Relaxed structures: Co3InN

In Co3InN, a fraction x of the N atoms was replaced by C. Every composition used one cell of 10 atoms with 2 of these sites, and the atoms and the lattice relaxed.

Co3InN (Pm-3m), spin-polarized, relaxed in LDA (VASP):
{"group": "Pm-3m", "cell": {"a": 3.753}, "sites": [["Co", "3c", 0, 0.5, 0.5], ["In", "1a", 0, 0, 0], ["N", "1b", 0.5, 0.5, 0.5]]}

Co3InN (Pm-3m), spin-polarized, relaxed in SOGGA (VASP):
{"group": "Pm-3m", "cell": {"a": 3.78}, "sites": [["Co", "3c", 0, 0.5, 0.5], ["In", "1a", 0, 0, 0], ["N", "1b", 0.5, 0.5, 0.5]]}

Co6In2CN (Fm-3m), spin-polarized, relaxed in PBEsol (our DFT code):
{"group": "Fm-3m", "cell": {"a": 7.581}, "sites": [["C", "4a", 0, 0, 0], ["Co", "24e", 0, 0, 0.2509], ["In", "8c", 0.25, 0.25, 0.25], ["N", "4b", 0, 0, 0.5]]}

Co6In2CN (Fm-3m), spin-polarized, relaxed in LDA (VASP) (doubtful):
{"group": "Fm-3m", "cell": {"a": 7.496}, "sites": [["C", "4a", 0, 0, 0], ["Co", "24e", 0, 0, 0.2513], ["In", "8c", 0.25, 0.25, 0.25], ["N", "4b", 0, 0, 0.5]]}

Co6In2CN (Fm-3m), spin-polarized, relaxed in SOGGA (VASP):
{"group": "Fm-3m", "cell": {"a": 7.559}, "sites": [["C", "4a", 0, 0, 0], ["Co", "24e", 0, 0, 0.251], ["In", "8c", 0.25, 0.25, 0.25], ["N", "4b", 0, 0, 0.5]]}

Co3InC (Pm-3m), relaxed in r2SCAN (our DFT code) (doubtful: the cells may be in different spin or electronic states, so their differences needn't come from the stated change):
{"group": "Pm-3m", "cell": {"a": 3.792}, "sites": [["C", "1b", 0.5, 0.5, 0.5], ["Co", "3c", 0, 0.5, 0.5], ["In", "1a", 0, 0, 0]]}

Co3InC (Pm-3m), relaxed in PBEsol (our DFT code):
{"group": "Pm-3m", "cell": {"a": 3.78}, "sites": [["C", "1b", 0.5, 0.5, 0.5], ["Co", "3c", 0, 0.5, 0.5], ["In", "1a", 0, 0, 0]]}

Co3InC (Pm-3m), relaxed in LDA (VASP):
{"group": "Pm-3m", "cell": {"a": 3.75}, "sites": [["C", "1b", 0.5, 0.5, 0.5], ["Co", "3c", 0, 0.5, 0.5], ["In", "1a", 0, 0, 0]]}

Co3InC (Pm-3m), relaxed in SOGGA (VASP):
{"group": "Pm-3m", "cell": {"a": 3.769}, "sites": [["C", "1b", 0.5, 0.5, 0.5], ["Co", "3c", 0, 0.5, 0.5], ["In", "1a", 0, 0, 0]]}

Co3InC (Pm-3m), relaxed in HSE12s (our DFT code):
{"group": "Pm-3m", "cell": {"a": 3.748}, "sites": [["C", "1b", 0.5, 0.5, 0.5], ["Co", "3c", 0, 0.5, 0.5], ["In", "1a", 0, 0, 0]]}

Co3InC (Pm-3m), relaxed in HSE06 (our DFT code) (doubtful: the cells may be in different spin or electronic states, so their differences needn't come from the stated change):
{"group": "Pm-3m", "cell": {"a": 3.767}, "sites": [["C", "1b", 0.5, 0.5, 0.5], ["Co", "3c", 0, 0.5, 0.5], ["In", "1a", 0, 0, 0]]}
